Relaxed structures: VPt2

Biaxial strain was applied to VPt2 in the (100) plane. Positive strain is tensile. The atoms and the rest of the lattice relaxed, so that the only stress is the imposed one.

VPt2 (Immm), -1.2% biaxial strain in the (100) plane, relaxed in r2SCAN (VASP):
{"group": "Immm", "cell": {"a": 2.749, "b": 3.748, "c": 8.282}, "sites": [["Pt", "4i", 0, 0, 0.3392], ["V", "2a", 0, 0, 0]]}

VPt2 (Immm), -1.2% biaxial strain in the (100) plane, relaxed in PBE (ABINIT):
{"group": "Immm", "cell": {"a": 2.772, "b": 3.774, "c": 8.33}, "sites": [["Pt", "4i", 0, 0, 0.3392], ["V", "2a", 0, 0, 0]]}

VPt2 (Immm), +1.2% biaxial strain in the (100) plane, relaxed in r2SCAN (VASP):
{"group": "Immm", "cell": {"a": 2.706, "b": 3.839, "c": 8.483}, "sites": [["Pt", "4i", 0, 0, 0.3401], ["V", "2a", 0, 0, 0]]}

VPt2 (Immm), +1.2% biaxial strain in the (100) plane, relaxed in PBE (ABINIT):
{"group": "Immm", "cell": {"a": 2.729, "b": 3.866, "c": 8.533}, "sites": [["Pt", "4i", 0, 0, 0.3402], ["V", "2a", 0, 0, 0]]}

VPt2 (Immm), +2.4% biaxial strain in the (100) plane, relaxed in r2SCAN (VASP):
{"group": "Immm", "cell": {"a": 2.69, "b": 3.885, "c": 8.583}, "sites": [["Pt", "4i", 0, 0, 0.3407], ["V", "2a", 0, 0, 0]]}

VPt2 (Immm), +2.4% biaxial strain in the (100) plane, relaxed in PBE (ABINIT):
{"group": "Immm", "cell": {"a": 2.713, "b": 3.912, "c": 8.634}, "sites": [["Pt", "4i", 0, 0, 0.3407], ["V", "2a", 0, 0, 0]]}

VPt2 (Immm), +2.4% biaxial strain in the (100) plane, relaxed in LDA (Quantum ESPRESSO):
{"group": "Immm", "cell": {"a": 2.654, "b": 3.843, "c": 8.439}, "sites": [["Pt", "4i", 0, 0, 0.3402], ["V", "2a", 0, 0, 0]]}

VPt2 (Immm), +2.4% biaxial strain in the (100) plane, other dimensions held, relaxed in r2SCAN (VASP):
{"group": "Immm", "cell": {"a": 2.725, "b": 3.885, "c": 8.583}, "sites": [["Pt", "4i", 0, 0, 0.3406], ["V", "2a", 0, 0, 0]]}

VPt2 (Immm), +2.4% biaxial strain in the (100) plane, other dimensions held, relaxed in PBE (ABINIT):
{"group": "Immm", "cell": {"a": 2.748, "b": 3.912, "c": 8.634}, "sites": [["Pt", "4i", 0, 0, 0.3406], ["V", "2a", 0, 0, 0]]}
